Relaxed structures: CdHgSSe

Films of CdHgSSe with (11-20) faces were cut to different thicknesses. Each has the bulk's composition, and bare surfaces. Indices refer to the conventional cell of the ordered crystal (R3m). The in-plane lattice was held at the bulk's, and all atoms relaxed.

CdHgSSe (R3m), relaxed in LDA (Quantum ESPRESSO):
{"group": "R3m", "cell": {"a": 4.187, "c": 20.471}, "sites": [["Cd", "3a", 0, 0, 0.0032], ["Hg", "3a", 0, 0, 0.4965], ["S", "3a", 0, 0, 0.1252], ["Se", "3a", 0, 0, 0.625]]}

The (11-20) surface of CdHgSSe (R3m), 4.2 Å film, relaxed in LDA (Quantum ESPRESSO):
8
Lattice="7.2393 0.0001 0 -2.4217 6.8357 0 0 0 15.0976" pbc="T T F"
Se 5.888 0.935 6.217
S 1 4.433 6.37
Cd -0.999 3.268 7.2
Hg 1.331 6.745 7.215
Hg 2.542 3.327 7.882
Cd -2.21 6.686 7.898
S 2.211 1.015 8.728
Se 4.677 4.353 8.88

The (11-20) surface of CdHgSSe (R3m), 6.3 Å film, relaxed in LDA (Quantum ESPRESSO):
12
Lattice="7.2393 0.0001 0 -2.4217 6.8357 0 0 0 17.1952" pbc="T T F"
Se 6.077 0.854 6.291
S 1.144 4.303 6.395
Cd -1.025 3.312 6.918
Hg 1.421 6.675 6.968
Cd 7.129 0.173 8.598
S 2.287 0.954 8.598
Hg 2.062 3.507 8.598
Se 4.608 4.384 8.598
Hg 1.421 6.675 10.227
Cd -1.025 3.312 10.277
S 1.144 4.303 10.8
Se 6.077 0.854 10.904

The (11-20) surface of CdHgSSe (R3m), 8.4 Å film, relaxed in LDA (Quantum ESPRESSO):
16
Lattice="7.2393 0.0001 0 -2.4217 6.8357 0 0 0 19.2928" pbc="T T F"
Se 6.005 0.87 6.218
S 1.126 4.382 6.386
Cd -0.943 3.259 7.059
Hg 1.419 6.721 7.162
Hg 2.29 3.37 8.294
Cd 7.201 0.078 8.361
Se 4.711 4.333 8.74
S 2.294 0.912 8.766
S 1.083 4.33 10.527
Se 5.921 0.916 10.553
Cd 5.99 3.496 10.932
Hg 1.079 6.787 10.998
Hg 2.629 3.303 12.13
Cd -2.153 6.677 12.233
S 2.336 0.964 12.907
Se 4.794 4.288 13.075
